Relaxed structures: Pt13Ni3

One point defect at a time was put into Pt13Ni3: Ni vacancy (next to 1 Ni and 11 Pt); Pt vacancy (site 6 of 7). The perfect cell has 32 atoms. Its lattice was held, and the atoms relaxed.

Pt13Ni3 (Amm2), spin-polarized, relaxed in PBEsol:
{"group": "Amm2", "cell": {"a": 7.703, "b": 7.685, "c": 7.729}, "sites": [["Ni", "2a", 0, 0, 0.0005], ["Ni", "4c", 0.2484, 0, 0.7512], ["Pt", "2a", 0, 0, 0.505], ["Pt", "2b", 0.5, 0, 0.5037], ["Pt", "2b", 0.5, 0, 0.9963], ["Pt", "4c", 0.2441, 0, 0.2482], ["Pt", "4d", 0, 0.24, 0.7538], ["Pt", "4e", 0.5, 0.2461, 0.7497], ["Pt", "8f", 0.2458, 0.2465, 0]]}

Pt13Ni3 (Amm2), spin-polarized, relaxed in r2SCAN (doubtful):
{"group": "Amm2", "cell": {"a": 7.776, "b": 7.768, "c": 7.747}, "sites": [["Ni", "2a", 0, 0, 0.0009], ["Ni", "4c", 0.2498, 0, 0.75], ["Pt", "2a", 0, 0, 0.5103], ["Pt", "2b", 0.5, 0, 0.5029], ["Pt", "2b", 0.5, 0, 0.9915], ["Pt", "4c", 0.2447, 0, 0.2494], ["Pt", "4d", 0, 0.2423, 0.7551], ["Pt", "4e", 0.5, 0.2482, 0.7483], ["Pt", "8f", 0.2453, 0.2456, 0.0001]]}

A neutral Ni vacancy (next to 1 Ni and 11 Pt) in Pt13Ni3 (Amm2), 32-atom cell, spin-polarized, relaxed in PBEsol:
31
Lattice="0 -7.685 0 7.7032 0 0 0 0 7.7286" pbc="T T T"
Pt 0.009 -3.843 0.034
Pt 3.844 -3.843 0.025
Pt 3.846 -5.743 1.928
Ni 1.917 -3.843 1.948
Ni 5.788 -3.843 1.943
Pt 3.846 -1.942 1.928
Pt 1.88 0 1.915
Pt 5.828 0 1.915
Pt 0.008 -5.69 1.964
Pt 0.008 -1.995 1.964
Pt 3.847 -3.843 3.838
Pt 1.898 -5.76 3.886
Pt 5.809 -5.75 3.873
Ni 0.009 -3.843 3.873
Pt 1.898 -1.925 3.886
Pt 5.809 -1.935 3.873
Pt 0.017 0 3.925
Pt 3.838 0 3.907
Pt 0.013 -5.854 5.829
Pt 3.839 -5.805 5.793
Pt 1.879 -3.843 5.779
Pt 5.823 -3.843 5.779
Pt 3.839 -1.88 5.793
Pt 0.013 -1.831 5.829
Ni 5.789 0 5.805
Pt 1.894 -5.811 7.705
Pt 5.806 -5.795 7.721
Pt 1.894 -1.874 7.705
Pt 5.806 -1.89 7.721
Ni 0.001 0 7.723
Pt 3.833 0 7.682

A neutral Ni vacancy (next to 1 Ni and 11 Pt) in Pt13Ni3 (Amm2), 32-atom cell, spin-polarized, relaxed in r2SCAN (doubtful):
31
Lattice="0 -7.7682 0 7.7756 0 0 0 0 7.747" pbc="T T T"
Pt 5.863 -5.849 0.001
Pt 3.872 -3.884 0.015
Pt 5.863 -1.919 0.001
Pt 0.013 -3.884 0.078
Pt 3.876 -5.811 1.922
Pt 3.876 -1.957 1.922
Pt 1.902 0 1.927
Pt 5.87 0 1.926
Pt 0.01 -5.771 1.973
Ni 1.94 -3.884 1.952
Ni 5.851 -3.884 1.95
Pt 0.01 -1.997 1.973
Pt 3.876 -3.884 3.811
Pt 1.917 -5.841 3.905
Pt 5.861 -5.8 3.871
Ni 0.022 -3.884 3.896
Pt 5.861 -1.968 3.871
Pt 1.917 -1.927 3.905
Pt 3.872 0 3.917
Pt 7.763 0 3.947
Pt 3.886 -5.849 5.804
Pt 1.878 -3.884 5.777
Pt 5.881 -3.884 5.794
Pt 3.886 -1.919 5.804
Ni 5.84 0 5.807
Pt 0.003 -5.911 5.855
Pt 0.003 -1.858 5.855
Pt 1.914 -5.884 7.715
Pt 1.914 -1.884 7.715
Ni 0.016 0 7.736
Pt 3.898 0 7.685

A neutral Pt vacancy (site 6 of 7) in Pt13Ni3 (Amm2), 32-atom cell, spin-polarized, relaxed in PBEsol:
31
Lattice="0 -7.685 0 7.7032 0 0 0 0 7.7286" pbc="T T T"
Pt 0 -3.837 0.018
Pt 3.852 -3.819 0.007
Ni 0 -0.012 0
Pt 3.852 -5.731 1.934
Ni 1.927 -3.833 1.945
Ni 5.776 -3.833 1.945
Pt 3.852 -1.951 1.93
Pt 1.902 -0.011 1.913
Pt 5.801 -0.011 1.913
Pt 0 -5.689 1.958
Pt 0 -2.007 1.965
Pt 1.909 -5.732 3.873
Pt 5.795 -5.732 3.873
Ni 0 -3.829 3.896
Pt 3.852 -3.806 3.875
Pt 1.926 -1.932 3.894
Pt 5.777 -1.932 3.894
Pt 0 0 3.899
Pt 3.852 -0.063 3.965
Pt 0 -5.836 5.825
Pt 3.852 -5.797 5.794
Pt 1.938 -3.795 5.789
Pt 5.765 -3.795 5.789
Pt 0 -1.856 5.821
Ni 1.93 -0.024 5.802
Ni 5.773 -0.024 5.802
Pt 3.852 -0.063 7.627
Pt 1.911 -5.797 7.72
Pt 5.793 -5.797 7.72
Pt 1.927 -1.894 7.692
Pt 5.776 -1.894 7.692

A neutral Pt vacancy (site 6 of 7) in Pt13Ni3 (Amm2), 32-atom cell, spin-polarized, relaxed in r2SCAN (doubtful):
31
Lattice="0 -7.7682 0 7.7756 0 0 0 0 7.747" pbc="T T T"
Ni 0 -7.757 0.019
Pt 0 -3.875 0.007
Pt 3.888 -3.88 0.008
Pt 3.888 -5.806 1.938
Ni 1.94 -3.875 1.946
Ni 5.835 -3.875 1.946
Pt 3.888 -1.998 1.936
Pt 1.914 -0.009 1.921
Pt 5.862 -0.009 1.921
Pt 0 -5.716 1.972
Pt 0 -2.009 1.969
Pt 0 -7.766 3.932
Pt 1.918 -5.788 3.876
Pt 5.858 -5.788 3.876
Ni 0 -3.862 3.891
Pt 3.888 -3.859 3.888
Pt 1.944 -1.952 3.898
Pt 5.832 -1.952 3.898
Pt 3.888 -0.061 3.938
Pt 0 -5.879 5.838
Pt 3.888 -5.876 5.8
Pt 1.964 -3.833 5.806
Pt 5.812 -3.833 5.806
Ni 1.968 -0.032 5.808
Ni 5.808 -0.032 5.808
Pt 0 -1.863 5.856
Pt 3.888 -0.068 7.645
Pt 1.924 -5.868 7.735
Pt 5.851 -5.868 7.735
Pt 1.953 -1.926 7.728
Pt 5.823 -1.926 7.728
